Computed properties of Ge2S3 (R-3)

Ge2S3 was modelled from Ge2O3 (R-3) by replacing O by S.

How was it computed?
The geometry is from r2SCAN+rVV10 (our DFT code, 500 eV cutoff) under symmetry constraints. Single-point runs followed with the hybrid HSE06 (our DFT code). Values from rVV10 (our DFT code) follow a separate relaxation.

Computing times, on virtual CPUs of a shared AMD EPYC server
Method | k-points | One run
r2SCAN+rVV10 (our DFT code) | 7×7×7 | 61 s on 1 CPU
rVV10 (our DFT code) | 7×7×7 | 44 s on 1 CPU
r2SCAN (VASP) | 7×7×7 | not given
mBEEF (VASP) | 7×7×7 | not given
HISS (our DFT code) | 4×4×4 | 61 s on 2 CPUs
HSE06 (our DFT code) | 4×4×4 | 74 s on 2 CPUs
One run is the wall time to compute the 10-atom cell from scratch, at fixed geometry with those k-points, plus any analysis of its bands, orbitals and charges, which differs between methods.

The cell's proportions changed by 27% as it relaxed. The formation energy's elemental references include the S8 molecule.

Where are the atoms?
The crystal is trigonal (R-3). Its primitive cell in POSCAR format:
Ge2S3
1.0
-6.089 0 0
3.0445 -5.2732 0
3.0445 1.7577 6.6164
S Ge
6 4
Direct
0.4911 0.9251 0.7867
0.5089 0.0749 0.2133
0.2207 0.2956 0.7867
0.7793 0.7044 0.2133
0.8616 0.566 0.7867
0.1384 0.434 0.2133
0.756 0.878 0.6341
0.244 0.122 0.3659
0.3372 0.6686 0.0059
0.6628 0.3314 0.9941

What does the calculation predict?
Property | r2SCAN+rVV10 | HSE06 | rVV10
Band gap (eV) | 0.43 | 0.84 | 0.25
Formation energy (eV/atom) | −0.228 | n/a | −0.262
Volume per atom (Å³) | 21.24 | n/a | 21.76
Bulk modulus (GPa) | n/a | n/a | 40
Shear modulus (GPa) | n/a | n/a | 19
Highest phonon at Γ (cm⁻¹) | 314 | n/a | 274

In r2SCAN+rVV10 the gap is indirect; the valence edge is mainly S p and Ge s; the conduction edge is mainly S p and Ge s. Local-orbital LDA in the program CP2K disagrees on the volume per atom, giving 19.04 Å³.

What is known of its stability?
At 0 K, r2SCAN+rVV10 finds no imaginary vibration at the zone centre.